Tetragonal LiAlSn2O6 from first principles

This crystal was built from LiAlZr2O6 (P4/mmm; itself made from PbZrO3 by substitution) by replacing Zr by Sn.

How was it computed?
Structure relaxed by PBE in the program VASP. Relaxed separately: the machine-learned potential SevenNet-0 and r2SCAN (VASP).

Computing times, on virtual CPUs of a shared server
Method | k-points | One run
PBE (VASP) | 8×8×4 | 2.1 min on 1 CPU
r2SCAN (VASP) | 8×8×4 | 4.1 min on 1 CPU
SevenNet-0 | n/a | under 1 s on 1 CPU
One run is the wall time to compute the 10-atom cell from scratch, at fixed geometry with those k-points, plus any analysis of its bands, orbitals and charges, which differs between methods.

A machine-learned potential finds that this structure, once disturbed, distorts and gains at least 765 meV per atom.

Where are the atoms?
Tetragonal, P4/mmm (No. 123), with a = 3.996 Å, c = 8.046 Å
Li 1c (1/2, 1/2, 0)
O 1a (0, 0, 0), 4i (0, 1/2, 0.301), 1b (0, 0, 1/2)
Al 1d (1/2, 1/2, 1/2)
Sn 2g (0, 0, 0.253)

What is known of its stability?
At 0 K, SevenNet-0 finds it unstable, with imaginary vibration at the zone centre (down to 329i cm⁻¹).

What does the calculation predict?
Property | PBE | SevenNet-0 | r2SCAN
Band gap (eV) | 0.00 | n/a | 0.20
Formation energy (eV/atom) | −1.223 | −1.267 | n/a
Volume per atom (Å³) | 12.85 | 12.88 | 12.39

It has no band gap in PBE, and the states at the Fermi level are mainly O p.